Relaxed structures: Ti2VCN2

The C and N atoms of Ti2VCN2 were arranged in different patterns on the sites that they share. All patterns used one cell of 12 atoms with 6 of these sites, and the atoms and the lattice relaxed.

Ti2VCN2 (C2/m), Immm order, relaxed in PBEsol (VASP):
{"group": "C2/m", "cell": {"a": 5.104, "b": 8.924, "c": 2.969, "beta": 125.54}, "sites": [["C", "2c", 0, 0, 0.5], ["N", "4h", 0, 0.3343, 0.5], ["Ti", "4g", 0, 0.1645, 0], ["V", "2b", 0, 0.5, 0]]}

Ti2VCN2 (C2/m), Immm order, relaxed in PBE (CP2K):
{"group": "C2/m", "cell": {"a": 5.158, "b": 9.033, "c": 3.001, "beta": 125.57}, "sites": [["C", "2c", 0, 0, 0.5], ["N", "4h", 0, 0.3338, 0.5], ["Ti", "4g", 0, 0.1637, 0], ["V", "2b", 0, 0.5, 0]]}

Ti2VCN2 (C2), Imm2 order, relaxed in PBEsol (VASP):
{"group": "C2", "cell": {"a": 5.126, "b": 8.888, "c": 2.958, "beta": 125.19}, "sites": [["C", "2b", 0, 0.3359, 0.5], ["N", "2b", 0, 0, 0.5], ["N", "2b", 0, 0.6665, 0.5], ["Ti", "2a", 0, 0.1692, 0], ["Ti", "2a", 0, 0.8356, 0], ["V", "2a", 0, 0.4928, 0]]}

Ti2VCN2 (C2), Imm2 order, relaxed in PBE (CP2K):
{"group": "C2", "cell": {"a": 5.183, "b": 8.991, "c": 2.992, "beta": 125.23}, "sites": [["C", "2b", 0, 0.3356, 0.5], ["N", "2b", 0, 0, 0.5], ["N", "2b", 0, 0.667, 0.5], ["Ti", "2a", 0, 0.1698, 0], ["Ti", "2a", 0, 0.8359, 0], ["V", "2a", 0, 0.4917, 0]]}

Ti2VCN2 (C2), C2 order, relaxed in PBE (CP2K):
{"group": "C2", "cell": {"a": 5.201, "b": 8.978, "c": 5.187, "beta": 109.52}, "sites": [["C", "2a", 0, 0.2497, 0], ["C", "2b", 0, 0.4161, 0.5], ["N", "2a", 0, 0.5849, 0], ["N", "2a", 0, 0.9134, 0], ["N", "2b", 0, 0.0841, 0.5], ["N", "2b", 0, 0.7497, 0.5], ["Ti", "4c", 0.2435, 0.5825, 0.7477], ["Ti", "4c", 0.2462, 0.9143, 0.7471], ["V", "4c", 0.2226, 0.2542, 0.7546]]}

Ti2VCN2 (C2/m), C2/m order, relaxed in PBE (CP2K):
{"group": "C2/m", "cell": {"a": 5.189, "b": 8.968, "c": 5.197, "beta": 109.35}, "sites": [["C", "4g", 0, 0.3341, 0], ["N", "2a", 0, 0, 0], ["N", "2d", 0, 0.5, 0.5], ["N", "4h", 0, 0.1657, 0.5], ["Ti", "8j", 0.2444, 0.1672, 0.2464], ["V", "4i", 0.2235, 0.5, 0.2416]]}
